Relaxed structures: TeO3

In TeO3, a fraction x of the Te atoms was replaced by Se. Every composition used one cell of 8 atoms with 2 of these sites, and the atoms and the lattice relaxed.

TeO3 (C2/m), relaxed in PBE+D3(BJ) (VASP):
{"group": "C2/m", "cell": {"a": 5.22, "b": 9.033, "c": 5.082, "beta": 109.47}, "sites": [["O", "4i", 0.1958, 0, 0.2311], ["O", "8j", 0.2373, 0.1886, 0.7711], ["Te", "4g", 0, 0.1665, 0]]}

TeSeO6 (C2), relaxed in PBE+D3(BJ) (VASP):
{"group": "C2", "cell": {"a": 5.022, "b": 8.692, "c": 5.081, "beta": 109.12}, "sites": [["O", "4c", 0.1977, 0.9903, 0.2242], ["O", "4c", 0.2246, 0.8174, 0.7785], ["O", "4c", 0.2469, 0.6923, 0.2233], ["Se", "2a", 0, 0.8335, 0], ["Te", "2a", 0, 0.1664, 0]]}

SeO3 (C2/m), relaxed in PBE+D3(BJ) (VASP):
{"group": "C2/m", "cell": {"a": 4.814, "b": 8.334, "c": 5.086, "beta": 107.93}, "sites": [["O", "4i", 0.195, 0, 0.2173], ["O", "8j", 0.2423, 0.1874, 0.7836], ["Se", "4g", 0, 0.1666, 0]]}
